Relaxed structures from a DFT study of Mg on Ca's site in CaF2 (Fm-3m)

They can include metastable forms and reference structures, such as a clean host or a free molecule. Learned potentials proposed many of the starting structures, and made any amorphous part.

A periodic cell (Ca19F40Mg, charge +1, net moment 1 μB), relaxed in HSE06:
60
Lattice="-2.7192 5.4383 8.1575 8.1575 5.4383 2.7192 -8.1575 5.4383 -2.7192" pbc="T T T"
F -4.077 4.059 -1.337
F -4.23 6.818 -1.32
Ca -2.648 2.658 0.014
Ca 0 5.445 0.019
Ca -2.752 8.125 0.038
Mg -0.223 10.635 0.011
Ca -5.374 5.332 0.052
F 1.199 1.206 0.445
F -6.8 6.785 1.111
F -1.339 9.52 1.3
F -4.032 4.038 1.389
F 1.384 3.976 1.382
F -1.353 4.066 1.381
F -4.086 6.757 1.405
F -1.354 6.794 1.425
F 1.378 6.801 1.374
F -4.075 9.502 1.371
F 1.259 9.64 1.373
Ca 2.742 5.445 2.729
Ca -5.445 8.16 2.705
Ca 0.012 8.166 2.743
Ca -2.705 10.88 2.731
Ca -0.074 2.766 2.754
Ca -2.715 5.444 2.767
F -1.355 4.091 4.132
F 1.356 4.069 4.089
F 6.948 6.677 4.087
F -4.082 6.836 4.114
F 1.39 6.783 4.09
F 4.141 6.78 4.079
F -6.842 9.521 4.094
F -4.114 9.541 4.081
F -1.365 9.529 4.061
F 1.38 9.498 4.106
F -4.072 12.243 4.108
F -1.373 12.269 4.104
F -1.347 6.818 4.184
F -9.663 9.687 4.192
Ca 0.042 5.41 5.443
Ca -2.767 8.224 5.425
Ca 0.001 10.91 5.409
Ca 2.756 8.145 5.453
Ca -5.465 10.883 5.457
Ca -2.747 13.615 5.489
F -1.262 6.927 6.737
F 1.341 12.267 6.724
F 1.378 6.824 6.819
F -4.085 9.489 6.815
F 4.095 9.535 6.844
F -1.342 9.58 6.792
F 1.409 9.576 6.782
F -4.14 12.219 6.839
F -1.382 12.304 6.82
F -3.919 6.664 6.896
Ca 0.122 8.3 8.126
Ca 2.756 10.915 8.172
Ca -0.038 13.643 8.171
F 1.402 9.554 9.526
F 1.406 12.26 9.493
F 4.076 9.516 9.608

A periodic cell (Ca19F40Mg), relaxed in HSE06:
60
Lattice="-2.7192 5.4383 8.1575 8.1575 5.4383 2.7192 -8.1575 5.4383 -2.7192" pbc="T T T"
F -4.111 4.075 -1.348
F -6.747 6.843 -1.317
Ca -2.699 2.708 -0.011
Ca 0.008 5.448 0.007
Ca -5.437 5.463 -0.012
Ca -2.687 8.19 0.021
Mg 0.018 10.849 0.021
F 1.241 9.672 1.238
F -1.348 4.022 1.363
F -4.069 4.092 1.382
F 1.383 4.129 1.365
F -6.793 6.791 1.388
F -4.067 6.818 1.352
F -1.353 6.766 1.388
F 4.049 6.801 1.374
F 1.354 6.867 1.362
F -4.078 9.537 1.364
F -1.349 9.495 1.379
Ca 0.029 2.702 2.701
Ca -2.717 5.433 2.73
Ca 2.729 5.456 2.734
Ca -5.43 8.164 2.727
Ca -0.005 8.18 2.72
Ca -2.683 10.866 2.708
F 6.962 6.648 3.926
F 1.377 9.512 4.037
F -1.359 12.255 4.034
F -1.355 4.088 4.072
F 1.36 4.074 4.083
F -4.067 6.791 4.058
F -1.345 6.816 4.138
F 1.383 6.798 4.087
F 4.145 6.816 4.097
F -9.504 9.493 4.078
F -6.781 9.536 4.088
F -4.063 9.515 4.088
F -1.349 9.527 4.101
F -4.085 12.237 4.087
Ca 2.727 8.164 5.447
Ca -5.433 10.897 5.439
Ca 0.013 10.87 5.442
Ca -0.021 5.427 5.464
Ca -2.734 8.142 5.469
Ca -2.699 13.623 5.456
F 1.307 6.815 6.795
F -4.133 6.87 6.753
F -1.355 9.46 6.809
F 1.365 9.529 6.792
F -4.085 9.581 6.808
F -6.76 12.241 6.799
F -1.35 12.203 6.783
F -4.06 12.315 6.81
F 1.364 12.254 6.817
F 4.076 9.512 6.858
F -1.517 6.646 6.959
Ca -0.007 8.144 8.181
Ca 2.736 10.904 8.187
Ca -0.014 13.623 8.151
F 1.408 9.512 9.519
F 4.222 9.692 9.663

A periodic cell (Ca19F40Mg, charge -1, net moment 1 μB), relaxed in HSE06:
60
Lattice="-2.7192 5.4383 8.1575 8.1575 5.4383 2.7192 -8.1575 5.4383 -2.7192" pbc="T T T"
F -6.499 7.07 -1.059
Ca -2.699 2.709 0.016
Ca -5.442 5.438 -0.001
Ca -2.727 8.145 -0.006
F 1.347 4.166 1.343
F -1.365 6.837 1.332
F -1.342 9.553 1.273
F -4.073 4.065 1.372
F 4.082 4.081 1.374
F -1.356 4.153 1.352
F -4.076 6.797 1.369
F 1.353 6.793 1.366
F 4.077 6.801 1.381
F -4.071 9.504 1.367
F -6.803 6.785 1.484
F 1.462 9.414 1.469
Ca 0.013 2.703 2.707
Ca -2.718 5.44 2.707
Ca 2.7 5.437 2.718
Ca -5.445 8.155 2.731
Ca 0.007 8.184 2.704
Ca -2.704 10.887 2.71
F -1.379 6.788 4.001
F -1.357 4.076 4.084
F 1.37 4.084 4.086
F -4.086 6.795 4.082
F 1.329 6.807 4.078
F 4.003 6.78 4.077
F -6.82 9.513 4.077
F -4.083 9.513 4.075
F -1.363 9.511 4.058
F 1.354 9.518 4.136
F -9.595 9.555 4.099
F -4.046 12.241 4.071
F -1.344 12.218 4.146
F 6.618 6.955 4.243
Ca -0.008 5.455 5.44
Ca -2.703 8.144 5.447
Ca 2.714 8.153 5.442
Ca -5.409 10.865 5.434
Ca -2.696 13.589 5.428
Ca 0.005 10.88 5.471
F -1.195 6.955 6.609
F -4.075 6.725 6.8
F 1.434 6.778 6.798
F -6.742 9.519 6.798
F -4.058 9.493 6.794
F 1.367 9.512 6.824
F 4.081 9.519 6.803
F -1.364 9.584 6.794
F -6.68 12.216 6.782
F -4.032 12.231 6.777
F -1.336 12.283 6.825
F 1.366 12.24 6.854
Ca -0.016 8.133 8.167
Ca -2.71 10.898 8.156
Ca 2.706 10.879 8.164
Ca -0.005 13.627 8.191
F 4.076 9.5 9.509
Mg 5.283 10.688 10.717

A periodic cell (Ca19F40Mg, charge -2), relaxed in HSE06:
60
Lattice="-2.7192 5.4383 8.1575 8.1575 5.4383 2.7192 -8.1575 5.4383 -2.7192" pbc="T T T"
Mg -7.842 5.361 -2.398
F -5.646 7.932 -0.191
Ca -2.789 8.168 -0.072
Ca -2.737 2.701 -0.015
Ca -5.476 5.566 -0.049
F -1.23 9.679 1.226
F -4.125 4.037 1.325
F -1.404 4.192 1.303
F 1.229 4.162 1.261
F -1.373 6.907 1.282
F -4.01 6.721 1.396
F 1.346 6.751 1.357
F 4.06 6.793 1.368
F 1.414 9.35 1.41
F -3.997 9.507 1.372
F -6.88 6.691 1.519
Ca -5.449 8.116 2.611
Ca 0.123 2.621 2.658
Ca 2.668 5.327 2.693
Ca -2.725 5.385 2.691
Ca -0.02 8.144 2.698
Ca -2.701 10.893 2.704
F -1.409 6.736 3.965
F 3.942 6.726 4.044
F 1.283 6.788 4.048
F -6.84 9.438 4.049
F -4.104 9.487 4.026
F -1.401 9.453 4.032
F -4.061 12.238 4.04
F -1.36 4.023 4.091
F 1.313 4.127 4.138
F -4.103 6.783 4.059
F 1.321 9.491 4.088
F -9.64 9.649 4.198
F -1.373 12.162 4.176
F 6.506 7.058 4.313
Ca -0.04 5.439 5.447
Ca -2.754 8.117 5.438
Ca 2.677 8.128 5.404
Ca -5.425 10.816 5.371
Ca -2.726 13.603 5.436
Ca -0.031 10.81 5.484
F -1.167 7.017 6.53
F 1.428 6.712 6.749
F 4.068 9.508 6.741
F -6.646 12.16 6.685
F -4.048 12.179 6.724
F -4.081 6.754 6.806
F 1.331 9.442 6.809
F -6.793 9.514 6.772
F -4.11 9.478 6.754
F -1.439 9.596 6.773
F 1.36 12.185 6.841
F -1.35 12.315 6.824
Ca -2.767 10.912 8.117
Ca 2.745 10.863 8.167
Ca 0.018 13.573 8.176
Ca -0.09 8.07 8.282
F 3.986 9.394 9.411
F 1.356 9.588 9.454

A periodic cell (Ca19F40Mg, charge +1, net moment 1 μB), relaxed in DD-RSH-CAM:
60
Lattice="-2.7192 5.4383 8.1575 8.1575 5.4383 2.7192 -8.1575 5.4383 -2.7192" pbc="T T T"
F -4.076 4.062 -1.331
F -4.238 6.812 -1.322
Ca -2.645 2.659 0.017
Ca -0.003 5.443 0.017
Ca -2.759 8.13 0.035
Mg -0.238 10.618 -0.004
Ca -5.362 5.322 0.071
F 1.178 1.18 0.394
F -6.798 6.789 1.108
F -1.328 9.529 1.284
F -4.027 4.041 1.397
F 1.381 3.963 1.381
F -1.352 4.071 1.388
F -4.085 6.757 1.409
F -1.355 6.801 1.412
F 1.38 6.798 1.373
F -4.069 9.502 1.374
F 1.264 9.636 1.374
Ca 2.745 5.44 2.734
Ca -5.44 8.169 2.712
Ca 0.009 8.168 2.742
Ca -2.7 10.882 2.727
Ca -0.086 2.78 2.777
Ca -2.712 5.455 2.776
F -1.356 4.096 4.142
F 1.35 4.074 4.097
F 6.953 6.686 4.087
F -4.087 6.838 4.119
F 1.392 6.786 4.089
F 4.144 6.78 4.078
F -6.848 9.528 4.095
F -4.105 9.54 4.086
F -1.364 9.532 4.059
F 1.384 9.496 4.107
F -4.075 12.242 4.107
F -1.372 12.272 4.108
F -1.346 6.817 4.167
F -9.675 9.677 4.197
Ca 0.038 5.425 5.445
Ca -2.757 8.213 5.42
Ca 0.004 10.91 5.407
Ca 2.761 8.146 5.455
Ca -5.464 10.876 5.453
Ca -2.754 13.614 5.485
F 1.338 12.27 6.719
F 1.381 6.829 6.819
F -1.261 6.928 6.765
F -4.079 9.483 6.813
F 4.097 9.538 6.847
F -1.338 9.581 6.79
F 1.407 9.574 6.779
F -4.144 12.22 6.836
F -1.384 12.305 6.822
F -3.931 6.655 6.896
Ca 0.13 8.303 8.12
Ca 2.753 10.91 8.167
Ca -0.031 13.645 8.174
F 1.399 9.554 9.523
F 1.409 12.258 9.496
F 4.076 9.514 9.609

A periodic cell (Ca19F40Mg), relaxed in DD-RSH-CAM:
60
Lattice="-2.7192 5.4383 8.1575 8.1575 5.4383 2.7192 -8.1575 5.4383 -2.7192" pbc="T T T"
F -4.117 4.078 -1.35
F -6.735 6.854 -1.306
Ca -2.701 2.708 -0.017
Ca 0.008 5.448 0.006
Ca -5.438 5.468 -0.012
Ca -2.685 8.19 0.025
Mg 0.019 10.845 0.023
F 1.232 9.681 1.228
F -1.348 4.018 1.362
F -4.069 4.092 1.383
F 1.385 4.133 1.365
F -6.793 6.791 1.39
F -4.066 6.819 1.354
F -1.354 6.762 1.39
F 4.045 6.803 1.373
F 1.352 6.872 1.361
F -4.078 9.536 1.364
F -1.356 9.486 1.387
Ca 0.034 2.701 2.7
Ca -2.719 5.431 2.731
Ca 2.73 5.458 2.733
Ca -5.43 8.164 2.727
Ca -0.009 8.18 2.721
Ca -2.684 10.861 2.707
F 6.973 6.637 3.916
F 1.376 9.512 4.033
F -1.357 12.252 4.027
F -1.355 4.086 4.071
F 1.364 4.074 4.083
F -4.068 6.791 4.056
F -1.347 6.813 4.144
F 1.386 6.799 4.087
F 4.15 6.815 4.096
F -9.497 9.485 4.071
F -6.781 9.537 4.088
F -4.066 9.514 4.088
F -1.349 9.526 4.102
F -4.087 12.238 4.087
Ca 2.729 8.165 5.447
Ca -5.433 10.899 5.439
Ca 0.014 10.868 5.442
Ca -0.021 5.422 5.463
Ca -2.74 8.142 5.47
Ca -2.696 13.624 5.455
F -4.145 6.882 6.741
F 1.302 6.814 6.796
F -1.356 9.454 6.81
F 1.365 9.528 6.79
F -4.087 9.584 6.809
F -6.758 12.243 6.799
F -1.351 12.2 6.781
F -4.058 12.321 6.812
F 1.363 12.254 6.815
F 4.077 9.513 6.862
F -1.527 6.633 6.969
Ca -0.014 13.624 8.147
Ca -0.007 8.144 8.187
Ca 2.737 10.91 8.188
F 1.414 9.515 9.521
F 4.233 9.702 9.675

A periodic cell (Ca19F40Mg, charge +2), relaxed in HSE06:
60
Lattice="-2.7192 5.4383 8.1575 8.1575 5.4383 2.7192 -8.1575 5.4383 -2.7192" pbc="T T T"
F -4.115 4.083 -1.338
F -4.36 6.855 -1.322
Ca -2.664 2.708 -0.037
Ca -0.014 5.44 0.041
Ca -5.372 5.317 0.111
Ca -2.789 8.098 0.073
Mg -0.27 10.419 0.156
F -6.812 6.764 1.137
F 1.411 3.936 1.366
F -4.025 4.035 1.414
F -1.347 3.988 1.378
F -4.076 6.737 1.401
F 1.372 6.842 1.393
F -1.394 9.382 1.39
F -4.082 9.511 1.372
F 1.197 9.791 1.375
F -1.339 6.72 1.507
Ca 2.791 5.465 2.73
Ca -5.439 8.145 2.683
Ca -2.715 10.879 2.74
Ca -0.07 2.751 2.778
Ca -2.715 5.413 2.797
Ca 0.001 8.127 2.821
F 1.386 4.04 4.048
F 7.235 6.518 4.036
F -1.332 4.092 4.142
F 1.439 6.746 4.105
F 4.239 6.798 4.075
F -4.056 6.866 4.068
F -6.825 9.522 4.093
F -1.385 9.547 4.081
F 1.373 9.461 4.108
F -4.16 9.589 4.054
F -4.126 12.254 4.123
F -1.408 12.277 4.077
F -9.643 9.658 4.224
F -1.32 6.838 4.4
Ca 0.132 5.32 5.386
Ca -2.866 8.334 5.371
Ca -0.004 10.915 5.4
Ca 2.771 8.155 5.463
Ca -5.518 10.927 5.457
Ca -2.759 13.61 5.498
F -1.382 6.806 6.675
F 1.338 12.29 6.727
F -3.963 6.822 6.821
F 1.248 6.862 6.818
F -1.333 9.466 6.803
F -4.113 9.591 6.797
F 1.461 9.645 6.769
F -1.401 12.247 6.818
F 4.109 9.54 6.881
F -4.188 12.262 6.866
F -1.496 6.682 8.065
Ca 0.248 8.454 8.145
Ca 2.811 10.978 8.177
Ca -0.019 13.617 8.154
F 1.47 9.604 9.544
F 1.39 12.279 9.484
F 4.085 9.548 9.664

A periodic cell (Ca19F40Mg, charge -2), relaxed in HSE06:
60
Lattice="-2.7192 5.4383 8.1575 8.1575 5.4383 2.7192 -8.1575 5.4383 -2.7192" pbc="T T T"
Mg -7.805 5.321 -2.364
F -5.655 7.923 -0.197
Ca -2.78 8.175 -0.085
Ca -2.736 2.701 -0.014
Ca -5.459 5.565 -0.037
F -1.212 9.693 1.234
F -4.133 4.03 1.326
F 1.215 4.148 1.251
F -1.414 4.213 1.299
F -1.367 6.929 1.279
F -3.995 6.718 1.387
F 1.342 6.74 1.363
F 4.041 6.787 1.379
F 1.421 9.35 1.419
F -3.979 9.499 1.371
F -6.874 6.677 1.524
Ca -5.446 8.11 2.601
Ca 0.124 2.611 2.661
Ca 2.669 5.315 2.691
Ca -2.732 5.381 2.69
Ca -0.019 8.136 2.711
Ca -2.696 10.9 2.694
F -1.416 6.724 3.958
F 3.932 6.714 4.047
F -4.107 6.782 4.041
F -6.841 9.425 4.049
F -1.409 9.445 4.025
F -4.111 9.487 4.024
F -4.051 12.237 4.043
F -1.363 4.019 4.102
F 1.314 4.126 4.141
F 1.275 6.781 4.052
F 1.318 9.482 4.091
F -9.632 9.664 4.215
F -1.368 12.155 4.181
F 6.503 7.08 4.321
Ca -2.758 8.119 5.44
Ca 2.672 8.117 5.403
Ca -5.429 10.821 5.37
Ca -2.726 13.61 5.437
Ca -0.042 5.439 5.453
Ca -0.029 10.804 5.48
F -1.15 7.045 6.517
F 1.436 6.699 6.748
F 4.061 9.503 6.738
F -6.643 12.156 6.683
F -4.046 12.196 6.726
F -4.127 6.812 6.761
F 1.326 9.433 6.805
F -6.788 9.508 6.771
F -4.111 9.503 6.752
F -1.448 9.619 6.765
F 1.359 12.177 6.85
F -1.348 12.332 6.827
Ca -2.771 10.916 8.12
Ca 2.743 10.86 8.17
Ca 0.026 13.566 8.182
Ca -0.096 8.062 8.282
F 3.995 9.415 9.412
F 1.354 9.585 9.446

A periodic cell (Ca19F40Mg, charge -1, net moment 1 μB), relaxed in HSE06:
60
Lattice="-2.7192 5.4383 8.1575 8.1575 5.4383 2.7192 -8.1575 5.4383 -2.7192" pbc="T T T"
F -6.349 7.21 -0.904
Ca -2.694 2.704 0.016
Ca -5.447 5.434 0.002
Ca -2.74 8.148 -0.022
F -1.303 9.612 1.234
F -1.367 4.171 1.347
F 1.324 4.19 1.316
F -1.369 6.868 1.322
F -4.079 4.053 1.365
F 4.076 4.08 1.365
F -4.073 6.779 1.37
F 1.354 6.809 1.362
F 4.09 6.799 1.381
F -4.056 9.491 1.368
F -6.823 6.758 1.519
F 1.446 9.444 1.456
Ca 0.013 2.694 2.696
Ca -2.72 5.434 2.711
Ca 2.696 5.42 2.707
Ca -5.455 8.137 2.715
Ca 0.003 8.191 2.702
Ca -2.706 10.885 2.701
F -1.386 6.775 3.987
F -1.382 9.496 4.042
F -1.348 4.063 4.091
F 1.369 4.077 4.078
F -4.092 6.794 4.095
F 1.313 6.798 4.067
F 3.986 6.762 4.069
F -6.834 9.495 4.065
F -4.09 9.503 4.069
F 1.35 9.504 4.134
F -9.632 9.613 4.133
F -4.04 12.233 4.065
F -1.35 12.203 4.152
F 6.598 6.973 4.258
Ca -0.008 5.452 5.439
Ca -2.702 8.135 5.447
Ca 2.711 8.138 5.441
Ca -5.415 10.858 5.424
Ca -2.699 13.594 5.424
Ca -0.002 10.868 5.474
F -1.179 6.969 6.589
F -4.032 6.684 6.842
F 1.437 6.76 6.788
F -6.746 9.509 6.801
F -4.07 9.476 6.783
F 1.358 9.496 6.827
F 4.079 9.516 6.798
F -1.383 9.595 6.783
F -6.646 12.193 6.765
F -4.02 12.226 6.766
F -1.333 12.31 6.825
F 1.364 12.228 6.876
Ca -0.028 8.121 8.17
Ca -2.719 10.904 8.151
Ca 2.711 10.865 8.168
Ca -0.006 13.635 8.193
F 4.085 9.506 9.518
Mg 5.289 10.698 10.72

A periodic cell (Ca19F40Mg, charge -1, atomic moments summing to 0.3 μB), relaxed in r2SCAN:
60
Lattice="-2.7192 5.4383 8.1575 8.1575 5.4383 2.7192 -8.1575 5.4383 -2.7192" pbc="T T T"
F -6.487 7.085 -1.043
Ca -2.7 2.708 0.008
Ca -5.436 5.433 0.008
Ca -2.732 8.155 -0.009
F -1.358 4.146 1.349
F 1.343 4.161 1.34
F -1.368 6.839 1.334
F -1.323 9.571 1.265
F -4.071 4.063 1.368
F 4.082 4.085 1.37
F -4.073 6.793 1.367
F 1.35 6.8 1.363
F 4.079 6.8 1.373
F -4.068 9.507 1.367
F -6.808 6.781 1.475
F 1.447 9.432 1.456
Ca 0.007 2.715 2.715
Ca -2.718 5.435 2.713
Ca 2.704 5.435 2.715
Ca -5.444 8.153 2.722
Ca 0 8.183 2.711
Ca -2.707 10.881 2.709
F -1.378 6.786 4.011
F -1.356 4.077 4.087
F 1.369 4.083 4.084
F -4.087 6.795 4.083
F 1.328 6.803 4.076
F 4.013 6.778 4.073
F -6.815 9.508 4.075
F -4.079 9.51 4.076
F -1.371 9.51 4.062
F 1.356 9.516 4.128
F -9.604 9.573 4.117
F -4.046 12.235 4.071
F -1.346 12.217 4.14
F 6.63 6.947 4.236
Ca -0.003 5.446 5.441
Ca -2.707 8.142 5.448
Ca 2.719 8.149 5.441
Ca -5.414 10.867 5.433
Ca -2.702 13.596 5.427
Ca 0.001 10.872 5.468
F -1.202 6.944 6.624
F -4.055 6.715 6.819
F 1.426 6.777 6.798
F -6.749 9.518 6.798
F -4.062 9.496 6.792
F 1.368 9.511 6.818
F 4.079 9.519 6.804
F -1.37 9.575 6.798
F -6.689 12.213 6.782
F -4.038 12.237 6.78
F -1.341 12.282 6.82
F 1.365 12.238 6.85
Mg -2.872 16.125 7.999
Ca -0.004 8.144 8.164
Ca -2.716 10.899 8.156
Ca 2.713 10.873 8.165
Ca -0.005 13.626 8.183
F 4.091 9.515 9.525

A periodic cell (Ca19F40Mg), relaxed in HSE06:
60
Lattice="-2.7192 5.4383 8.1575 8.1575 5.4383 2.7192 -8.1575 5.4383 -2.7192" pbc="T T T"
F -6.945 6.65 -1.524
F -4.131 6.798 -1.362
Ca -2.695 2.683 0.013
Ca -5.454 5.411 -0.032
Ca -2.719 8.164 -0.024
Mg -0.016 10.859 0.025
F -1.234 9.643 1.209
F -4.076 4.063 1.334
F -6.8 6.797 1.298
F -1.366 6.84 1.341
F 1.344 4.018 1.351
F -1.362 4.101 1.375
F 4.042 4.07 1.36
F -4.091 6.788 1.375
F 1.371 6.753 1.351
F -4.035 9.502 1.364
F 1.362 9.492 1.372
Ca -0.018 2.694 2.698
Ca -2.732 5.44 2.713
Ca 2.715 5.42 2.72
Ca -5.447 8.153 2.712
Ca 0.008 8.168 2.692
Ca -2.704 10.886 2.707
F -1.375 6.793 4.04
F -1.37 9.506 4.03
F -1.359 4.067 4.116
F 1.367 4.068 4.071
F -4.097 6.797 4.129
F 1.343 6.794 4.065
F 4.066 6.779 4.069
F 6.787 6.801 4.098
F -6.86 9.504 4.064
F -4.102 9.507 4.073
F 1.351 9.521 4.085
F -4.07 12.228 4.076
F -1.359 12.24 4.09
F -9.677 9.68 4.224
Ca -0.03 5.457 5.442
Ca -2.703 8.13 5.447
Ca 2.713 8.149 5.431
Ca -5.446 10.86 5.429
Ca -0.006 10.882 5.43
Ca -2.749 13.614 5.458
F -1.317 6.851 6.736
F 1.379 6.778 6.795
F -4.082 9.44 6.793
F -6.786 9.504 6.785
F 1.348 9.508 6.804
F 4.074 9.523 6.775
F -1.372 9.567 6.776
F -4.104 12.181 6.796
F 1.351 12.233 6.772
F -1.368 12.3 6.801
F -3.926 6.63 6.944
Ca -0.029 8.129 8.125
Ca -2.73 10.869 8.149
Ca 2.722 10.847 8.178
Ca -0.027 13.614 8.168
F 4.029 9.468 9.487
F 1.401 12.239 9.504

A periodic cell (Ca19F40Mg, charge +2), relaxed in DD-RSH-CAM:
60
Lattice="-2.7192 5.4383 8.1575 8.1575 5.4383 2.7192 -8.1575 5.4383 -2.7192" pbc="T T T"
F -4.123 4.088 -1.338
F -4.343 6.861 -1.32
Ca -2.668 2.716 -0.049
Ca -0.012 5.434 0.036
Ca -5.375 5.324 0.116
Ca -2.786 8.1 0.074
Mg -0.276 10.386 0.207
F -6.818 6.764 1.152
F 1.415 3.939 1.37
F -4.033 4.039 1.413
F -1.345 3.978 1.373
F -4.08 6.744 1.4
F 1.376 6.841 1.385
F -1.399 9.368 1.398
F -4.085 9.512 1.37
F 1.183 9.799 1.385
F -1.338 6.712 1.489
Ca 2.79 5.471 2.732
Ca -5.44 8.153 2.688
Ca -2.715 10.879 2.739
Ca -0.072 2.749 2.779
Ca -2.717 5.414 2.786
Ca 0.003 8.119 2.818
F 1.38 4.04 4.05
F 7.241 6.483 4.032
F -1.33 4.094 4.138
F 1.45 6.75 4.107
F 4.242 6.802 4.073
F -4.058 6.865 4.062
F -6.833 9.536 4.082
F 1.376 9.462 4.112
F -4.152 9.589 4.053
F -1.384 9.555 4.08
F -4.133 12.259 4.124
F -1.409 12.282 4.079
F -9.65 9.648 4.24
F -1.317 6.838 4.355
Ca 0.133 5.338 5.366
Ca -2.857 8.326 5.354
Ca -0.002 10.909 5.406
Ca 2.771 8.162 5.467
Ca -5.515 10.921 5.451
Ca -2.758 13.614 5.508
F -1.401 6.782 6.703
F 1.337 12.295 6.724
F -3.975 6.842 6.802
F 1.231 6.87 6.822
F -1.325 9.439 6.802
F -4.106 9.589 6.785
F 1.464 9.644 6.782
F -1.399 12.24 6.814
F 4.116 9.545 6.894
F -4.186 12.261 6.862
F -1.507 6.676 8.021
Ca -0.013 13.613 8.144
Ca 0.255 8.462 8.164
Ca 2.814 10.985 8.182
F 1.389 12.283 9.486
F 1.477 9.614 9.551
F 4.102 9.561 9.703

A periodic cell (Ca19F40Mg, charge -2), relaxed in DD-RSH-CAM:
60
Lattice="-2.7192 5.4383 8.1575 8.1575 5.4383 2.7192 -8.1575 5.4383 -2.7192" pbc="T T T"
F -5.66 7.914 -0.201
Ca -2.789 8.168 -0.089
Ca -2.736 2.71 -0.02
Ca -5.44 5.573 -0.015
Mg 0.386 10.645 0.395
F -1.188 9.669 1.231
F -4.133 4.042 1.323
F 1.218 4.14 1.258
F -1.412 4.228 1.298
F -1.37 6.928 1.271
F -4.002 6.722 1.382
F 1.338 6.719 1.367
F 4.029 6.783 1.38
F 1.424 9.292 1.427
F -3.98 9.5 1.365
F -6.868 6.689 1.531
Ca -5.442 8.115 2.602
Ca 0.119 2.624 2.672
Ca 2.665 5.312 2.689
Ca -2.73 5.383 2.69
Ca -0.023 8.116 2.725
Ca -2.698 10.91 2.701
F -1.417 6.72 3.945
F 3.918 6.713 4.045
F -4.103 6.783 4.02
F -4.109 9.496 4.021
F -1.41 9.452 4.02
F -4.048 12.234 4.044
F -1.358 4.026 4.115
F 1.314 4.12 4.138
F 1.272 6.775 4.059
F -6.84 9.428 4.053
F 1.322 9.482 4.095
F -9.642 9.64 4.239
F -1.366 12.157 4.196
F 6.449 7.136 4.376
Ca -2.758 8.133 5.434
Ca 2.678 8.117 5.403
Ca -5.427 10.822 5.377
Ca -2.731 13.598 5.436
Ca -0.032 5.448 5.46
Ca -0.028 10.809 5.477
F -1.095 7.103 6.462
F -4.19 6.864 6.689
F 4.067 9.505 6.732
F -6.64 12.162 6.689
F -4.041 12.189 6.724
F 1.455 6.7 6.751
F 1.326 9.437 6.807
F -6.789 9.511 6.775
F -4.108 9.516 6.75
F -1.446 9.636 6.766
F 1.358 12.177 6.847
F -1.347 12.329 6.833
Ca -2.768 10.916 8.121
Ca 2.736 10.865 8.158
Ca 0.035 13.547 8.184
Ca -0.085 8.078 8.275
F 3.966 9.39 9.387
F 1.342 9.58 9.445

A periodic cell (Ca19F40Mg, charge -1, net moment 1 μB), relaxed in DD-RSH-CAM:
60
Lattice="-2.7192 5.4383 8.1575 8.1575 5.4383 2.7192 -8.1575 5.4383 -2.7192" pbc="T T T"
F -6.317 7.24 -0.874
Ca -2.7 2.714 0.017
Ca -5.445 5.433 0.005
Ca -2.743 8.135 -0.022
F -1.307 9.598 1.211
F -1.367 4.181 1.343
F 1.328 4.197 1.319
F -1.374 6.866 1.317
F -4.081 4.058 1.371
F 4.084 4.077 1.366
F -4.075 6.782 1.367
F 1.349 6.795 1.362
F 4.085 6.795 1.384
F -4.058 9.49 1.364
F -6.82 6.761 1.532
F 1.489 9.386 1.501
Ca 0.016 2.702 2.696
Ca -2.718 5.433 2.705
Ca 2.691 5.424 2.707
Ca -5.454 8.141 2.719
Ca 0.01 8.177 2.705
Ca -2.712 10.889 2.707
F -1.394 6.777 3.973
F -1.38 9.496 4.031
F -1.351 4.064 4.095
F 1.367 4.078 4.083
F -4.093 6.792 4.086
F 1.31 6.797 4.073
F 3.972 6.761 4.069
F -6.841 9.497 4.067
F -4.091 9.505 4.066
F 1.346 9.505 4.149
F -9.655 9.601 4.134
F -4.038 12.231 4.063
F -1.346 12.206 4.165
F 6.543 7.019 4.305
Ca -0.003 5.457 5.434
Ca -2.7 8.146 5.443
Ca 2.709 8.14 5.439
Ca -5.412 10.856 5.428
Ca -2.697 13.58 5.419
Ca -0.003 10.87 5.476
F -1.132 7.016 6.535
F -4.053 6.676 6.819
F 1.453 6.76 6.79
F -6.735 9.507 6.796
F -4.065 9.479 6.78
F 1.361 9.499 6.83
F 4.079 9.513 6.805
F -1.381 9.609 6.78
F -6.637 12.192 6.762
F -4.016 12.232 6.764
F -1.33 12.31 6.826
F 1.369 12.232 6.878
Mg -2.909 16.069 7.963
Ca -0.027 8.129 8.17
Ca -2.715 10.903 8.151
Ca 2.702 10.87 8.16
Ca -0.002 13.621 8.203
F 4.083 9.51 9.515

A periodic cell (Ca19F40Mg, charge -1, atomic moments summing to 0.3 μB), relaxed in r2SCAN:
60
Lattice="-2.7192 5.4383 8.1575 8.1575 5.4383 2.7192 -8.1575 5.4383 -2.7192" pbc="T T T"
F -6.326 7.239 -0.879
Ca -2.696 2.703 0.013
Ca -5.444 5.433 0.004
Ca -2.741 8.149 -0.022
F -1.295 9.615 1.227
F -1.365 4.162 1.347
F 1.324 4.189 1.318
F -1.371 6.861 1.328
F -4.078 4.054 1.367
F 4.08 4.081 1.361
F -4.072 6.782 1.37
F 1.352 6.809 1.358
F 4.09 6.797 1.375
F 1.438 9.447 1.447
F -4.058 9.495 1.366
F -6.825 6.756 1.511
Ca 0.01 2.7 2.701
Ca -2.722 5.431 2.711
Ca 2.696 5.42 2.705
Ca -5.455 8.136 2.712
Ca 0.002 8.189 2.703
Ca -2.706 10.882 2.701
F -1.383 6.778 3.994
F -1.381 9.498 4.047
F -1.351 4.068 4.09
F 1.366 4.079 4.082
F -4.092 6.791 4.094
F 1.319 6.796 4.064
F 3.996 6.763 4.066
F -6.829 9.495 4.065
F -4.085 9.499 4.066
F 1.351 9.504 4.128
F -9.637 9.617 4.142
F -4.045 12.232 4.066
F -1.352 12.206 4.147
F 6.605 6.967 4.255
Ca -0.006 5.449 5.439
Ca -2.705 8.134 5.448
Ca 2.711 8.136 5.438
Ca -5.415 10.856 5.421
Ca -2.703 13.596 5.424
Ca -0.007 10.862 5.472
F -1.183 6.963 6.594
F 1.431 6.762 6.789
F -6.749 9.509 6.801
F -4.071 9.481 6.783
F 1.361 9.496 6.823
F 4.076 9.515 6.802
F -1.385 9.585 6.789
F -6.656 12.192 6.763
F -4.031 12.234 6.768
F -1.339 12.303 6.821
F -4.02 6.678 6.853
F 1.358 12.229 6.869
Ca -2.724 10.904 8.149
Ca -0.023 8.126 8.169
Ca 2.713 10.866 8.168
Ca -0.007 13.634 8.19
F 4.093 9.515 9.525
Mg 5.288 10.691 10.719
